Crystal record: InAl4P2N3 (R3m)

This crystal was built from InAl4P2As3 (R3m; itself made from AlAs by substitution) by replacing As by N.

r2SCAN: meta-GGA DFT (our DFT code), gave the structure
HISS: hybrid DFT (our DFT code), at the r2SCAN geometry
PBEsol: plane-wave DFT (our DFT code), relaxed for itself

Computing times, on virtual CPUs of a shared Intel Xeon server
Method | k-points | One run
r2SCAN (our DFT code) | 7×7×7 | 64 s on 1 CPU
PBEsol (our DFT code) | 7×7×7 | 40 s on 1 CPU
MGGAC (VASP) | 7×7×7 | not given
r2SCAN+D3(BJ)-ATM (our DFT code) | 7×7×7 | 54 s on 1 CPU
HISS (our DFT code) | 4×4×4 | 82 s on 1 CPU
One run is the wall time to compute the 10-atom cell from scratch, at fixed geometry with those k-points, plus any analysis of its bands, orbitals and charges, which differs between methods.

The formation energy's elemental references include orthorhombic P. The hardness isn't simulated, but is estimated as 0.151 times the shear modulus, by Teter's empirical rule. In tests on known covalent crystals, that was typically within 20% of the measured hardness, and at times 50% off. It leaves out the hardening of real samples by alloying, dopants and other defects. HISS is a doubly range-separated hybrid on PBE, with exact exchange only at middle range.

The crystal is trigonal (R3m). Its primitive cell in extended XYZ format, in Å:
10
Lattice="-1.7382 3.0107 0 1.7382 3.0107 0 -1.7382 -1.0036 -14.3952" pbc="T T T"
Al -1.738 3.011 -0.086
Al 0 4.014 -2.515
Al 0 2.007 -5.883
Al -1.738 3.011 -8.309
P 0 2.007 -3.548
P -1.738 1.004 -9.327
N 0 4.014 -0.627
N -1.738 3.011 -6.417
N 0 2.007 -12.626
In -1.738 1.004 -11.841

In has 3 N at 2.16 and 1 P at 2.51 Å.

At 0 K, r2SCAN finds no imaginary vibration at the zone centre.

Band gap (eV): r2SCAN gives 0.00, HISS gives 0.49, PBEsol gives 0.00
Formation energy (eV/atom): r2SCAN gives −0.722, PBEsol gives −0.600
Volume per atom (Å³): r2SCAN gives 15.07, PBEsol gives 15.00
Bulk modulus (GPa): PBEsol gives 120
Vickers hardness estimate (GPa): PBEsol gives 7.8
Shear modulus (GPa): PBEsol gives 52

It has no band gap in r2SCAN.